Relaxed structures: CuAlS2

In CuAlS2, one S atom in 16 was replaced by Cl, Br or I. All runs used one cell of 32 atoms, in which the atoms and the lattice relaxed.

Cl substituting for S in CuAlS2 (I-42d), 1 in 16, relaxed in PBE (VASP):
32
Lattice="-5.3928 -5.3802 -0.042 -5.3928 5.3802 -0.042 5.3099 0 -10.5317" pbc="T T T"
Cu -0.197 -0.086 -10.459
S -1.472 -4.039 -9.313
S -4.168 -1.372 -9.327
S 1.363 -1.323 -9.263
S -1.517 1.373 -9.242
Cu -0.617 -2.085 -8.503
Al -2.651 -0.224 -8.096
Cu -0.05 2.609 -7.952
Al 2.653 -0.002 -7.929
S -1.374 4.055 -6.704
Cl -4.096 0.975 -6.64
S 1.296 1.278 -6.598
S -1.426 -1.325 -6.534
Cu -2.75 -2.771 -5.286
Al -0.061 -0.002 -5.267
Al -5.542 -0.224 -5.184
Cu -2.183 3.295 -4.735
S -4.025 -1.372 -3.954
S -6.675 1.373 -4.038
S -4.163 4.057 -3.975
S -1.328 1.341 -3.925
Cu -7.996 -0.086 -2.821
Al -5.395 -2.688 -2.685
Al -5.4 2.676 -2.654
Cu -2.714 0.008 -2.614
S -4.017 -4.014 -1.393
S -6.751 -1.398 -1.374
S -1.359 -1.39 -1.332
S -4.092 1.366 -1.314
Al -2.71 -2.704 -0.053
Cu -0.003 0.008 -0.051
Al -2.715 2.692 -0.021

Br substituting for S in CuAlS2 (I-42d), 1 in 16, spin-polarized, relaxed in PBE (VASP):
32
Lattice="-5.399 -5.3806 -0.032 -5.399 5.3806 -0.032 5.3359 0 -10.5842" pbc="T T T"
Cu -0.158 -0.089 -10.527
S -4.14 -1.38 -9.364
S -1.463 -4.042 -9.347
S 1.387 -1.322 -9.311
S -1.462 1.378 -9.306
Cu -0.57 -2.115 -8.507
Al -2.578 -0.242 -8.177
Al 2.668 -0.001 -7.964
Cu -0.027 2.623 -7.983
Br -4.089 1.121 -6.659
S -1.371 4.048 -6.73
S -1.408 -1.333 -6.556
S 1.31 1.277 -6.627
Cu -2.752 -2.758 -5.303
Al -0.048 -0.001 -5.29
Al -5.599 -0.242 -5.142
Cu -2.209 3.266 -4.779
S -4.037 -1.38 -3.954
S -6.715 1.378 -4.012
S -4.165 4.058 -3.975
S -1.315 1.338 -3.939
Cu -8.019 -0.089 -2.791
Al -5.392 -2.701 -2.674
Al -5.411 2.679 -2.653
Cu -2.71 0.004 -2.634
S -4.024 -4.019 -1.37
S -6.757 -1.411 -1.367
S -1.358 -1.384 -1.335
S -4.091 1.361 -1.332
Al -2.703 -2.702 -0.049
Cu -0.005 0.004 -0.036
Al -2.722 2.68 -0.028

I substituting for S in CuAlS2 (I-42d), 1 in 16, relaxed in PBE (VASP):
32
Lattice="-5.3987 -5.3872 -0.0208 -5.3987 5.3872 -0.0208 5.3576 0 -10.6626" pbc="T T T"
Cu -0.105 -0.052 -10.667
S -1.462 -4.049 -9.408
S -4.103 -1.395 -9.429
S 1.384 -1.307 -9.398
S -1.396 1.388 -9.402
Cu -0.505 -2.181 -8.487
Al -2.457 -0.297 -8.302
Al 2.67 -0.005 -8.033
Cu 0.004 2.635 -8.037
S -1.367 4.046 -6.798
I -4.075 1.252 -6.693
S 1.324 1.272 -6.672
S -1.384 -1.341 -6.567
Cu -2.755 -2.753 -5.328
Al -0.022 -0.005 -5.311
Al -5.692 -0.297 -5.084
Cu -2.245 3.207 -4.878
S -4.047 -1.395 -3.957
S -1.289 1.338 -3.957
S -6.753 1.388 -3.984
S -4.135 4.08 -3.966
Al -5.381 -2.713 -2.659
Cu -8.044 -0.052 -2.718
Cu -2.697 -0.002 -2.668
Al -5.416 2.699 -2.668
S -6.754 -1.421 -1.361
S -4.076 1.371 -1.375
S -4.032 -4.017 -1.327
S -1.355 -1.377 -1.341
Al -2.693 -2.688 -0.034
Cu -0.012 -0.002 -0.013
Al -2.727 2.674 -0.043
